PbSnCdTe3 (I4mm)

PbSnCdTe3 was built from PbSnHgS3 (I4mm; itself made from PbS by substitution) by replacing Hg by Cd, then replacing S by Te.

Method
The geometry is from PBEsol (VASP, 450 eV cutoff) under symmetry constraints. Single-point runs followed with r2SCAN (VASP). Values from the machine-learned potential PET-OMAD-S follow a separate relaxation.

Computing times, on virtual CPUs of a shared server
Method | k-points | One run
PBEsol (VASP) | 9×9×9 | 3.4 min on 2 CPUs
r2SCAN (VASP) | 9×9×9 | 9.1 min on 4 CPUs
PET-OMAD-S | n/a | under 1 s on 1 CPU
One run is the wall time to compute the 6-atom cell from scratch, at fixed geometry with those k-points, plus any analysis of its bands, orbitals and charges, which differs between methods.

A machine-learned potential finds that this structure, once disturbed, distorts and gains at least 7 meV per atom. The density of states is a broadened average over interpolated bands, and can be 20% or more from the value at the Fermi level itself.

Structure
The crystal is tetragonal (I4mm). Its primitive cell in extended XYZ format, in Å:
6
Lattice="0 -4.4359 0 -4.4359 0 0 2.218 -2.218 -9.3184" pbc="T T T"
Te 0 -4.436 -3.001
Te -2.218 -2.218 -6.322
Te 0 -4.436 -9.267
Sn 0 -4.436 -6.244
Cd 0 -4.436 -0.019
Pb -2.218 -2.218 -3.103

Stability
At 0 K, PET-OMAD-S finds a vibration that is very soft or unstable.

Properties
Property | PBEsol | PET-OMAD-S | r2SCAN
Formation energy (eV/atom) | −0.290 | −0.298 | n/a
Volume per atom (Å³) | 30.56 | 30.51 | n/a
Density of states at E_F (states/eV per atom) | 0.17 | n/a | 0.11

It has no band gap in PBEsol.